Relaxed structures: MgCu2

In MgCu2, every Mg atom was replaced by Sc, Zn, Cd or Pb. Each began in the structure of MgCu2, and the atoms and the lattice relaxed within its symmetry.

MgCu2 (I4/mmm), unstable to distortion according to a learned potential, relaxed in r2SCAN (VASP):
{"group": "I4/mmm", "cell": {"a": 3.046, "c": 8.953}, "sites": [["Cu", "4e", 0, 0, 0.3184], ["Mg", "2a", 0, 0, 0]]}

MgCu2 (I4/mmm), unstable to distortion according to a learned potential, relaxed in PBE (Quantum ESPRESSO):
{"group": "I4/mmm", "cell": {"a": 3.091, "c": 8.968}, "sites": [["Cu", "4e", 0, 0, 0.3192], ["Mg", "2a", 0, 0, 0]]}

ScCu2 (I4/mmm), relaxed in r2SCAN (VASP):
{"group": "I4/mmm", "cell": {"a": 3.273, "c": 8.347}, "sites": [["Cu", "4e", 0, 0, 0.325], ["Sc", "2a", 0, 0, 0]]}

ZnCu2 (I4/mmm), relaxed in r2SCAN (VASP):
{"group": "I4/mmm", "cell": {"a": 2.899, "c": 8.674}, "sites": [["Cu", "4e", 0, 0, 0.3317], ["Zn", "2a", 0, 0, 0]]}

CdCu2 (I4/mmm), unstable to distortion according to a learned potential, relaxed in r2SCAN (VASP):
{"group": "I4/mmm", "cell": {"a": 3.046, "c": 9.264}, "sites": [["Cd", "2a", 0, 0, 0], ["Cu", "4e", 0, 0, 0.3153]]}

PbCu2 (I4/mmm), unstable to distortion according to a learned potential, relaxed in PBE (Quantum ESPRESSO):
{"group": "I4/mmm", "cell": {"a": 3.299, "c": 9.896}, "sites": [["Cu", "4e", 0, 0, 0.2988], ["Pb", "2a", 0, 0, 0]]}

PbCu2 (I4/mmm), held on the lattice of MgCu2, relaxed in r2SCAN (VASP):
{"group": "I4/mmm", "cell": {"a": 3.046, "c": 8.953}, "sites": [["Cu", "4e", 0, 0, 0.3104], ["Pb", "2a", 0, 0, 0]]}

PbCu2 (I4/mmm), held on the lattice of MgCu2, relaxed in PBE (Quantum ESPRESSO):
{"group": "I4/mmm", "cell": {"a": 3.091, "c": 8.968}, "sites": [["Cu", "4e", 0, 0, 0.3104], ["Pb", "2a", 0, 0, 0]]}
